Crystal record: YAlN2 (C2/m)

YAlN2 was derived from InAlN2 (Cm; itself made from AlN by substitution) by replacing In by Y.

How was it computed?
PBE: plane-wave DFT, gave the structure
HSEsol: hybrid DFT, at the PBE geometry
PET-OMAD-S: machine-learned potential, relaxed for itself
r2SCAN: meta-GGA DFT, at the PBE geometry

Computing times, on virtual CPUs of a shared Intel Xeon (Granite Rapids) server
Method | k-points | One run
PBE | 8×5×8 | 40 s on 1 CPU
r2SCAN | 8×5×8 | 36 s on 1 CPU
HSEsol | 4×3×4 | 3.5 min on 1 CPU
PET-OMAD-S | n/a | under 1 s on 1 CPU
One run is the wall time to compute the 8-atom cell from scratch, at fixed geometry with those k-points, plus any analysis of its bands, orbitals and charges, which differs between methods.

The cell's proportions changed by 22% as it relaxed. In r2SCAN, the valence edge lies off the points of symmetry and was only roughly located, which at times puts the hole mass 10% or more off.

Where are the atoms?
Monoclinic, C2/m (No. 12), with a = 11.616 Å, b = 3.481 Å, c = 6.506 Å, β = 120.4°
N 4i (0.3654, 0, 0.060), 4i (0.1532, 0, 0.535)
Al 4i (0.1681, 0, 0.829)
Y 4i (0.6115, 0, 0.308)

Y has 5 N at 2.17 to 2.54 Å; Al has 4 N at 1.83 to 2.00 Å.

What does the calculation predict?
Property | Method and value
Band gap (eV) | PBE gives 1.96, HSEsol gives 2.87, r2SCAN gives 2.34
Formation energy (eV/atom) | PBE gives −1.293, PET-OMAD-S gives −1.431
Volume per atom (Å³) | PBE gives 14.17, PET-OMAD-S gives 13.75
Mean static permittivity | PBE gives 13.3
Bulk modulus (GPa) | PBE gives 121, PET-OMAD-S gives 130
Harmonic-mean electron mass (m_e) | PBE gives 0.321, r2SCAN gives 0.333
Harmonic-mean hole mass (m_e) | r2SCAN gives 1.05
Mean electronic permittivity | PBE gives 5.93, r2SCAN gives 5.44

In PBE the gap is indirect; the valence edge is mainly N p; the conduction edge is mainly N s and Y s.

What is known of its stability?
At 0 K, PBE finds no imaginary vibration at the zone centre.